Tetragonal HgSnBi2 from first principles

This crystal was built from HgSnBi2 (Fm-3m) by rearranging the Sn and Hg atoms into a pattern of space group P42/mmc.

Method
r2SCAN: meta-GGA DFT (our DFT code), gave the structure
PBEsol: plane-wave DFT (our DFT code), relaxed for itself
PET-OMat-S: machine-learned potential, relaxed for itself
HISS: hybrid DFT (our DFT code), at the r2SCAN geometry

Computing times, on virtual CPUs of a shared AMD EPYC server
Method | k-points | One run
r2SCAN (our DFT code) | 4×4×4 | 67 s on 2 CPUs
r2SCAN (VASP) | 4×4×4 | not given
PBEsol (our DFT code) | 4×4×4 | 64 s on 1 CPU
r2SCAN+SOC (our DFT code) | 4×4×4 | 58 s on 6 CPUs
HSE06 (our DFT code) | 4×4×4 | 65 s on 8 CPUs
HISS (our DFT code) | 4×4×4 | 70 s on 8 CPUs
PET-OMat-S | n/a | under 1 s on 1 CPU
One run is the wall time to compute the 16-atom cell from scratch, at fixed geometry with those k-points, plus any analysis of its bands, orbitals and charges, which differs between methods.

A machine-learned potential finds that this structure, once disturbed, distorts and gains at least 32 meV per atom. HISS tends to make a metal's bands too wide and its moments too large, so a GGA is often nearer to measurement. HISS is a doubly range-separated hybrid on PBE, with exact exchange only at middle range. The density of states is a broadened average over interpolated bands, and can be 20% or more from the value at the Fermi level itself.

Structure
{"space_group": "P42/mmc (No. 131)", "abc_angstrom": [7.311, 7.311, 8.636], "angles": [90, 90, 90], "sites": [["Sn", "2c", 0, 0.5, 0], ["Sn", "2b", 0.5, 0.5, 0], ["Hg", "2a", 0, 0, 0], ["Hg", "2d", 0.5, 0, 0], ["Bi", "8n", 0.2553, 0.2553, 0.25]]}

Properties
Property | Method and value
Formation energy (eV/atom) | r2SCAN gives 0.208, PBEsol gives 0.053, PET-OMat-S gives 0.119
Volume per atom (Å³) | r2SCAN gives 28.84, PBEsol gives 27.51, PET-OMat-S gives 29.59
Bulk modulus (GPa) | PET-OMat-S gives 45
Density of states within 0.4 eV of E_F (states/eV per atom) | r2SCAN gives 0.52, PBEsol gives 0.52, HISS gives 0.47

It has no band gap in r2SCAN. It has none in HSE06 or HISS either.

Stability
At 0 K, PBEsol finds a vibration that is very soft or unstable. In r2SCAN another ordering, of space group P4/mmm, lies 35 meV/atom lower.